Crystal record: Si4SO7 (R3)

This crystal was built from PbO2 (Pa-3) by replacing 12.5% of the O by S in an ordered pattern, then replacing Pb by Si.

The geometry is from PBEsol (GPAW, 800 eV cutoff) under symmetry constraints. Single-point runs followed with the hybrid HSE06 (VASP). Values from the machine-learned potential MACE-MPA-0 follow a separate relaxation.

Computing times, on virtual CPUs of a shared Intel Xeon server
Method | k-points | One run
PBEsol (GPAW) | 6×6×6 | 2.2 min on 2 CPUs
r2SCAN (VASP) | 6×6×6 | not given
HSE06 (VASP) | 6×6×6 | not given
HSE06+BSE (VASP) | 6×6×6 | not given
MACE-MPA-0 | n/a | under 1 s on 1 CPU
One run is the wall time to compute the 12-atom cell from scratch, at fixed geometry with those k-points, plus any analysis of its bands, orbitals and charges, which differs between methods. HSE06 (VASP) takes its exact exchange from every second k-point along each axis. The time of a method with +BSE in its name includes its semilocal bands and screening, but not the run whose gap it borrows.

An atom moved by 1.1 Å as the cell relaxed, so its bonds may not be those that it was built with. A machine-learned potential finds that this structure, once disturbed, distorts and gains at least 406 meV per atom. The formation energy's elemental references include the S8 molecule.

Property | Method and value
Band gap (eV) | PBEsol gives 2.50, HSE06 gives 3.97
Formation energy (eV/atom) | PBEsol gives −1.933, MACE-MPA-0 gives −1.924
Volume per atom (Å³) | PBEsol gives 9.07, MACE-MPA-0 gives 9.47
Harmonic-mean electron mass (m_e) | PBEsol gives 0.315

In PBEsol the gap is indirect; the valence edge is mainly O p and S p; the conduction edge is mainly Si s and O s. Excitons were added by the Bethe-Salpeter equation (HSE06+BSE, in VASP), on r2SCAN bands moved rigidly to the gap of HSE06. The equation's k-mesh and limited bands can put its refractive index 5% off, or 10% near the absorption edge. HSE06's gap is often 1 to 3 eV too narrow in a wide-gap crystal, and about 1 eV in a thin film, which puts the excitons too low by as much, and an index up to 15% too high. In HSE06+BSE, the mean refractive index at 589 nm is 2.18.

At 0 K, MACE-MPA-0 finds it unstable, with imaginary vibration at the zone centre (down to 108i cm⁻¹).

The crystal is trigonal (R3). Its primitive cell in POSCAR format:
Si4SO7
1.0
4.791 -0.2821 -0.2821
-0.2821 4.791 -0.2821
-0.2821 -0.2821 4.791
S O Si
1 7 4
Direct
0.237 0.237 0.237
0.6996 0.6996 0.6996
0.1607 0.6587 0.8786
0.764 0.4232 0.2218
0.8786 0.1607 0.6587
0.2218 0.764 0.4232
0.6587 0.8786 0.1607
0.4232 0.2218 0.764
0.9409 0.9409 0.9409
0.5211 0.9965 0.4978
0.4978 0.5211 0.9965
0.9965 0.4978 0.5211